Relaxed structures: MgZnSn2O6

Hydrostatic pressure was applied to MgZnSn2O6. The atoms and the lattice relaxed at each pressure.

MgZnSn2O6 (R3), at 2 GPa, relaxed in PBEsol (VASP):
{"group": "R3", "cell": {"a": 5.276, "c": 14.011}, "sites": [["Mg", "3a", 0, 0, 0.6429], ["O", "9b", 0.0086, 0.7059, 0.7493], ["O", "9b", 0.0314, 0.3634, 0.9143], ["Sn", "3a", 0, 0, 0.1487], ["Sn", "3a", 0, 0, 0.8532], ["Zn", "3a", 0, 0, 0.3642]]}

MgZnSn2O6 (R3), at 4 GPa, relaxed in PBEsol (VASP):
{"group": "R3", "cell": {"a": 5.261, "c": 13.928}, "sites": [["Mg", "3a", 0, 0, 0.357], ["O", "9b", 0.0006, 0.3029, 0.7521], ["O", "9b", 0.0393, 0.675, 0.9176], ["Sn", "3a", 0, 0, 0.1464], ["Sn", "3a", 0, 0, 0.8516], ["Zn", "3a", 0, 0, 0.6359]]}

MgZnSn2O6 (R3), at 6 GPa, relaxed in PBEsol (VASP):
{"group": "R3", "cell": {"a": 5.246, "c": 13.85}, "sites": [["Mg", "3a", 0, 0, 0.357], ["O", "9b", 0.0309, 0.3641, 0.4186], ["O", "9b", 0.0393, 0.6748, 0.9178], ["Sn", "3a", 0, 0, 0.146], ["Sn", "3a", 0, 0, 0.852], ["Zn", "3a", 0, 0, 0.636]]}

MgZnSn2O6 (R3), at 8 GPa, relaxed in PBEsol (VASP):
{"group": "R3", "cell": {"a": 5.232, "c": 13.775}, "sites": [["Mg", "3a", 0, 0, 0.643], ["O", "9b", 0.0007, 0.3028, 0.2483], ["O", "9b", 0.0079, 0.7061, 0.7487], ["Sn", "3a", 0, 0, 0.1477], ["Sn", "3a", 0, 0, 0.8544], ["Zn", "3a", 0, 0, 0.3641]]}
